Relaxed structures: Ba2Ge

Films of Ba2Ge with (010) faces were cut to different thicknesses. Each has the bulk's composition, and bare surfaces. The in-plane lattice was held at the bulk's, and all atoms relaxed.

The (010) surface of Ba2Ge (Pnma), 5.5 Å film, relaxed in PBE (GPAW):
12
Lattice="10.2157 0 0 0 8.5715 0 0 0 15.7316" pbc="T T F"
Ba 3.831 0.747 6.293
Ba 8.939 0.747 6.293
Ba 1.277 5.033 6.293
Ba 6.385 5.033 6.293
Ge 1.277 2.143 7.866
Ge 6.385 2.143 7.866
Ge 3.831 6.429 7.866
Ge 8.939 6.429 7.866
Ba 3.831 3.539 9.439
Ba 8.939 3.539 9.439
Ba 1.277 7.824 9.439
Ba 6.385 7.824 9.439

The (010) surface of Ba2Ge (Pnma), 8.2 Å film, relaxed in PBE (GPAW):
18
Lattice="10.2157 0 0 0 8.5715 0 0 0 18.4633" pbc="T T F"
Ba 8.889 0.773 5.557
Ba 6.435 5.059 5.557
Ge 6.305 2.11 6.805
Ge 9.019 6.395 6.805
Ba 3.462 0.489 6.893
Ba 1.646 4.774 6.893
Ge 1.473 2.428 9.232
Ba 4.629 3.561 9.232
Ba 8.564 3.682 9.232
Ge 3.635 6.714 9.232
Ba 0.479 7.847 9.232
Ba 6.76 7.968 9.232
Ba 3.462 0.489 11.57
Ba 1.646 4.774 11.57
Ge 6.305 2.11 11.658
Ge 9.019 6.395 11.658
Ba 8.889 0.773 12.906
Ba 6.435 5.059 12.906

The (010) surface of Ba2Ge (Pnma), 10.9 Å film, relaxed in PBE (GPAW):
24
Lattice="10.2157 0 0 0 8.5715 0 0 0 21.1949" pbc="T T F"
Ba 9.076 1.006 6.07
Ba 6.248 5.291 6.07
Ba 3.374 0.326 6.72
Ba 1.734 4.612 6.72
Ge 6.147 2.11 6.939
Ge 9.176 6.396 6.939
Ge 1.052 2.079 8.857
Ge 4.056 6.365 8.857
Ba 8.49 3.956 9.129
Ba 6.834 8.242 9.129
Ba 4.26 3.06 9.416
Ba 0.847 7.346 9.416
Ba 9.368 1.225 11.779
Ba 5.955 5.511 11.779
Ba 3.382 0.329 12.066
Ba 1.726 4.615 12.066
Ge 6.159 2.206 12.338
Ge 9.164 6.492 12.338
Ge 1.04 2.176 14.256
Ge 4.068 6.461 14.256
Ba 8.482 3.96 14.475
Ba 6.841 8.246 14.475
Ba 3.968 3.28 15.125
Ba 1.14 7.566 15.125
